Relaxed structures: Al2Ge2O7

In Al2Ge2O7, a fraction x of the Al atoms was replaced by Ga. Every composition used one cell of 22 atoms with 4 of these sites, and the atoms and the lattice relaxed.

Al3GaGe4O14 (P1), relaxed in PBEsol (VASP):
22
Lattice="3.5838 -3.8985 -0.0019 3.6148 3.9273 -0.0131 -3.4675 -0.0268 9.1332" pbc="T T T"
Al 5.872 -0.582 0.18
O 4.784 0.55 0.94
O 0.336 -0.686 0.952
O 1.657 1.816 1.193
Ge 1.149 -1.95 1.891
O 2.718 -1.261 2.272
Ge 4.286 -1.924 2.69
O 3.852 1.801 3.395
O 5.082 -0.645 3.641
O 0.658 0.537 3.621
Al -0.432 -0.607 4.373
Al 4.162 0.608 4.751
O 3.013 -0.518 5.445
O -1.356 0.638 5.511
O -0.107 -1.8 5.733
Ge -0.584 1.968 6.415
O 0.995 1.344 6.842
Ge 2.592 1.937 7.234
O 2.071 -1.752 7.921
O 3.322 0.593 8.142
O -0.898 -0.584 8.229
Ga -2.13 0.541 8.931

AlGaGe2O7 (Cc), relaxed in PBEsol (VASP):
{"group": "Cc", "cell": {"a": 7.223, "b": 7.895, "c": 9.798, "beta": 111.2}, "sites": [["Al", "4a", 0.1736, 0.0771, 0.9786], ["Ga", "4a", 0.325, 0.428, 0.0216], ["Ge", "4a", 0.2428, 0.2461, 0.2955], ["Ge", "4a", 0.2604, 0.2466, 0.7053], ["O", "4a", 0.0028, 0.3292, 0.2505], ["O", "4a", 0.1086, 0.0776, 0.6045], ["O", "4a", 0.1956, 0.4266, 0.5994], ["O", "4a", 0.2089, 0.2675, 0.8693], ["O", "4a", 0.2896, 0.224, 0.1302], ["O", "4a", 0.2907, 0.0669, 0.4006], ["O", "4a", 0.4019, 0.4118, 0.3945]]}

Ga2Ge2O7 (C2/c), relaxed in r2SCAN (VASP):
{"group": "C2/c", "cell": {"a": 7.223, "b": 8.015, "c": 9.868, "beta": 111.41}, "sites": [["Ga", "8f", 0.0501, 0.3224, 0.4792], ["Ge", "8f", 0.198, 0.0011, 0.204], ["O", "4e", 0, 0.0697, 0.75], ["O", "8f", 0.0912, 0.4789, 0.6326], ["O", "8f", 0.1537, 0.1754, 0.0957], ["O", "8f", 0.2469, 0.3319, 0.3913]]}

Ga2Ge2O7 (C2/c), relaxed in PBEsol (VASP):
{"group": "C2/c", "cell": {"a": 7.238, "b": 8.005, "c": 9.856, "beta": 111.46}, "sites": [["Ga", "8f", 0.0502, 0.3223, 0.4786], ["Ge", "8f", 0.1974, 0.0021, 0.2041], ["O", "4e", 0, 0.0712, 0.75], ["O", "8f", 0.0899, 0.478, 0.6326], ["O", "8f", 0.1543, 0.1761, 0.0944], ["O", "8f", 0.2461, 0.3311, 0.3904]]}
